Computed properties of TiPt2Al (P4mm)

This crystal was modelled from TiCu2Al (P4mm; itself made from TiCu by substitution) by replacing Cu by Pt.

Structure relaxed by PBEsol in a DFT program. Relaxed separately: the machine-learned potential PET-OMAD-S.

Computing times, on virtual CPUs of a shared Intel Xeon (Granite Rapids) server
Method | k-points | One run
PBEsol | 13×13×6 | 45 s on 1 CPU
r2SCAN | 13×13×6 | 59 s on 1 CPU
PET-OMAD-S | n/a | under 1 s on 1 CPU
One run is the wall time to compute the 4-atom cell from scratch, at fixed geometry with those k-points, plus any analysis of its bands, orbitals and charges, which differs between methods.

The cell's proportions changed by 41% as it relaxed. A machine-learned potential finds that this structure, once disturbed, distorts and gains at least 24 meV per atom. The plasma energy is the unscreened one, from the bands' slopes on the Fermi surface, which was sampled on a fine grid of its own, and not on the k-mesh. It is not the plasmon's energy, which is shifted by transitions between bands. Among metals that have been measured, Drude fits to optical data mostly come within 10% of such values for simple and noble metals. They are up to about 40% lower for transition metals and their compounds, and lower still for strongly correlated ones. The mean over directions is a root mean square. Spin-orbit coupling can matter with Pt: in tests on metals with 5d elements, it lowered the plasma energy by 5% typically and 17% at most. The product ρλ of resistivity and mean free path follows from the Fermi surface alone, which was sampled on a fine grid of its own, and not on the k-mesh. It assumes one mean free path λ for all electrons, and gives neither ρ nor λ by itself. The smaller it is, the less resistivity a thin film's or wire's surfaces add. As a guide to real films it is rough: among metals that have been measured, fits to resistivity against thickness match it for some, and are larger for most, at times tenfold. The mean over directions is a harmonic one, and can be far from the value in any one direction: here the values in the basal plane and along c differ by a factor of up to 2.2. Spin-orbit coupling can matter with Pt: in tests on W and Pt, it raised ρλ by 10 to 25%.

Method | Formation energy (eV/atom) | Volume per atom (Å³) | Drude plasma energy (mean over directions), in eV | Resistivity times mean free path, ρλ (mean over directions), in 10⁻¹⁶ Ω m²
PBEsol | −0.844 | 15.43 | 3.29 | 17.2
PET-OMAD-S | −0.829 | 15.47 | n/a | n/a

It has no band gap in PBEsol. The force field EAM has no result, as it relaxes the crystal to another structure.

At 0 K, PBEsol finds no imaginary vibration at the zone centre, though PET-OMAD-S finds it unstable, with imaginary vibration in a supercell of 32 atoms (down to 66i cm⁻¹).

data_TiPt2Al
_symmetry_space_group_name_H-M 'P4mm'
_symmetry_Int_Tables_number 99
_cell_length_a 3.393
_cell_length_b 3.393
_cell_length_c 5.363
_cell_angle_alpha 90
_cell_angle_beta 90
_cell_angle_gamma 90
loop_
_atom_site_label
_atom_site_fract_x
_atom_site_fract_y
_atom_site_fract_z
Al1 0.5 0.5 0.6622
Ti1 0 0 0.344
Pt1 0 0 0.8323
Pt2 0.5 0.5 0.1615